Relaxed structures: ZnTe

In ZnTe, one Zn atom in 16 was replaced by Ca or Sc. All runs used one cell of 32 atoms, in which the atoms and the lattice relaxed.

Ca substituting for Zn in ZnTe (F-43m), 1 in 16, relaxed in r2SCAN (VASP):
{"group": "I-43m", "cell": {"a": 12.348}, "sites": [["Ca", "2a", 0, 0, 0], ["Te", "8c", 0.1392, 0.1392, 0.8608], ["Te", "24g", 0.1226, 0.1226, 0.3742], ["Zn", "6b", 0, 0, 0.5], ["Zn", "24g", 0.0003, 0.2547, 0.7453]]}

Ca substituting for Zn in ZnTe (F-43m), 1 in 16, relaxed in PBEsol (VASP):
{"group": "I-43m", "cell": {"a": 12.256}, "sites": [["Ca", "2a", 0, 0, 0], ["Te", "8c", 0.1393, 0.1393, 0.8607], ["Te", "24g", 0.1228, 0.1228, 0.3743], ["Zn", "6b", 0, 0, 0.5], ["Zn", "24g", 0.0001, 0.2544, 0.2544]]}
